Relaxed structures: GaAlN2

One point defect at a time was put into GaAlN2: Al vacancy; Ga vacancy; Al interstitial. The perfect cell has 36 atoms. Its lattice was held, and the atoms relaxed.

A neutral Al vacancy in GaAlN2 (P3m1), 36-atom cell, spin-polarized, relaxed in PBEsol (VASP):
{"group": "R3m", "cell": {"a": 9.438, "c": 15.287}, "sites": [["Al", "3a", 0, 0, 0.3331], ["Al", "3a", 0, 0, 0.9989], ["Al", "18c", 0.0025, 0.3357, 0.6676], ["Ga", "9b", 0.2203, 0.4406, 0.4997], ["Ga", "9b", 0.2212, 0.1106, 0.501], ["Ga", "9b", 0.222, 0.111, 0.168], ["N", "3a", 0, 0, 0.1239], ["N", "3a", 0, 0, 0.4576], ["N", "3a", 0, 0, 0.8061], ["N", "9b", 0.2092, 0.4184, 0.2912], ["N", "9b", 0.2221, 0.4442, 0.9625], ["N", "9b", 0.2222, 0.1111, 0.9624], ["N", "18c", 0, 0.3326, 0.1241]]}

A neutral Ga vacancy in GaAlN2 (P3m1), 36-atom cell, spin-polarized, relaxed in PBEsol (VASP):
{"group": "R3m", "cell": {"a": 9.438, "c": 15.287}, "sites": [["Al", "9b", 0.1106, 0.2212, 0.5551], ["Al", "9b", 0.1109, 0.2218, 0.2219], ["Al", "9b", 0.1109, 0.5555, 0.5547], ["Ga", "3a", 0, 0, 0.0546], ["Ga", "3a", 0, 0, 0.3894], ["Ga", "18c", 0.0024, 0.3334, 0.3908], ["N", "3a", 0, 0, 0.1839], ["N", "3a", 0, 0, 0.5179], ["N", "3a", 0, 0, 0.8637], ["N", "9b", 0.0921, 0.546, 0.3436], ["N", "9b", 0.1092, 0.5546, 0.6804], ["N", "9b", 0.1107, 0.2214, 0.3463], ["N", "18c", 0.0009, 0.3334, 0.1846]]}

A neutral Al interstitial in GaAlN2 (P3m1), 36-atom cell, spin-polarized, relaxed in PBEsol (VASP):
37
Lattice="-4.7191 -2.7246 5.0956 0 5.4492 5.0956 -4.7191 2.7246 -5.0956" pbc="T T T"
N -4.755 2.632 -1.622
Al -3.054 3.579 -1.489
N -7.908 0.933 -0.172
Al -6.299 5.453 0.055
Al -4.815 2.646 0.208
Al -3.126 5.571 0.208
N -1.563 0.797 0.531
N -3.095 3.604 0.532
N -4.774 0.845 0.63
N -6.337 3.63 0.625
N -4.739 6.397 0.625
Ga -8.44 1.24 1.558
Ga -1.429 0.912 2.517
Ga -4.757 0.892 2.557
Ga -6.321 3.605 2.578
Ga -3.124 3.62 2.596
Ga -4.709 6.396 2.578
N -3.088 0.087 2.992
N -6.236 5.417 3.1
N -4.717 2.725 3.183
N -1.568 2.722 3.239
N -3.146 5.447 3.183
N -6.167 -0.072 3.416
N -7.803 2.802 3.474
Al -3.093 0.131 4.826
Al -6.291 5.449 4.984
Al -4.717 2.766 5.119
Al -3.181 5.426 5.119
Al -6.095 -0.114 5.269
N -4.618 0.956 5.627
N -3.146 3.633 5.665
N -6.264 3.712 5.726
Ga -4.65 0.782 7.612
Ga -3.139 3.629 7.671
Ga -6.297 3.674 7.653
N -4.766 2.63 8.088
Al -4.806 2.613 9.922
